Relaxed structures: TaNO

In TaNO, one N atom in 8 was replaced by C or Ge. All runs used one cell of 24 atoms, in which the atoms and the lattice relaxed.

Ge substituting for N in TaNO (P21/c), 1 in 8, relaxed in PBE (VASP):
24
Lattice="-4.041 -0.2005 -5.1436 5.0145 5.136 0.0956 5.1797 -5.2973 -0.4281" pbc="T T T"
N 3.833 0.882 -5.175
N -1.401 1.161 -4.868
O 0.469 -1.187 -4.666
O 5.682 -1.198 -4.635
Ta 2.304 -5.067 -4.238
Ta 4.414 -2.645 -4.068
Ta 2.224 0.062 -4.139
Ta 4.213 2.463 -3.869
O 0.941 -3.678 -3.552
O 0.941 1.433 -3.331
N 2.944 -1.513 -3.067
N 3.411 -4.111 -2.732
N 2.968 3.738 -2.688
N 3.326 1.094 -2.535
O 5.316 -1.935 -2.182
Ta 1.924 -3.171 -1.766
O 0.355 -1.568 -1.707
Ta 4.059 -0.514 -1.534
Ta 8.996 -0.485 -1.422
Ta 1.838 2.243 -1.414
O 5.566 -4.3 -1.062
O 5.558 0.755 -0.913
N 7.496 -1.501 -0.557
Ge 1.806 -1.03 -0.547
